Relaxed structures: NbTe2

The crystal structure of NbTe2 was changed from octahedral (1T) to C2/m, trigonal prismatic (2H) or pyrite. The composition was held, and the atoms and the lattice relaxed within each structure's symmetry.

NbTe2 (C2/m), relaxed in PBE+D3(BJ):
{"group": "C2/m", "cell": {"a": 14.392, "b": 3.607, "c": 9.201, "beta": 109.37}, "sites": [["Nb", "2a", 0, 0, 0], ["Nb", "4i", 0.1372, 0.5, 0.2882], ["Te", "4i", 0.0002, 0, 0.6882], ["Te", "4i", 0.1519, 0.5, 0.0061], ["Te", "4i", 0.2015, 0.5, 0.6213]]}

NbTe2 (P63/mmc), relaxed in PBE+D3(BJ):
{"group": "P6_3/mmc", "cell": {"a": 3.613, "c": 13.583}, "sites": [["Nb", "2c", "1/3", "2/3", 0.25], ["Te", "4f", "1/3", "2/3", 0.6137]]}

NbTe2 (Pa-3), unstable to distortion according to a learned potential, relaxed in PBE+D3(BJ):
{"group": "Pa-3", "cell": {"a": 6.802}, "sites": [["Nb", "4a", 0, 0, 0], ["Te", "8c", 0.1375, 0.6375, 0.8625]]}
